Ta2Nb4Mo3W3 (I4/mmm)

Ta2Nb4Mo3W3 was modelled from TaNb2Mo3 (P4/mmm) by replacing 50% of the Mo by W in an ordered pattern.

Structure relaxed by r2SCAN in our DFT code. Relaxed separately: the hybrid HSE06 (our DFT code), PBEsol (our DFT code) and the machine-learned potential PET-OMAD-S.

Computing times, on virtual CPUs of a shared AMD EPYC server
Method | k-points | One run
r2SCAN (our DFT code) | 7×7×7 | 87 s on 1 CPU
r2SCAN (VASP) | 7×7×7 | not given
PBEsol (our DFT code) | 7×7×7 | 58 s on 1 CPU
r2SCAN+SOC (our DFT code) | 7×7×7 | 1.9 min on 2 CPUs
HSE06 (our DFT code) | 7×7×7 | 94 s on 12 CPUs
PET-OMAD-S | n/a | under 1 s on 1 CPU
One run is the wall time to compute the 12-atom cell from scratch, at fixed geometry with those k-points, plus any analysis of its bands, orbitals and charges, which differs between methods.

HSE06 tends to make a metal's bands too wide and its moments too large, so a GGA is often nearer to measurement. The density of states is a broadened average over interpolated bands, and can be 20% or more from the value at the Fermi level itself.

Tetragonal, I4/mmm (No. 139), with a = 4.553 Å, c = 19.365 Å
Nb 8g (0, 1/2, 0.0834)
Mo 2b (0, 0, 1/2), 4e (0, 0, 0.1666)
W 2a (0, 0, 0), 4e (0, 0, 0.3335)
Ta 4d (0, 1/2, 1/4)

Property | r2SCAN | HSE06 | PBEsol | PET-OMAD-S
Formation energy (eV/atom) | −0.107 | −0.108 | −0.109 | −0.083
Volume per atom (Å³) | 16.72 | 16.56 | 16.40 | 16.43
Bulk modulus (GPa) | n/a | 249 | 247 | 214
Density of states within 0.4 eV of E_F (states/eV per atom) | 0.73 | 0.63 | 0.72 | n/a
Shear modulus (GPa) | n/a | 61 | 88 | 58
Debye temperature from elasticity (K) | n/a | 285 | 339 | 278

It has no band gap in r2SCAN, and the states at the Fermi level are mainly Mo d, W d and Nb d. It has none in HSE06 either.

At 0 K, r2SCAN finds no imaginary vibration at the zone centre.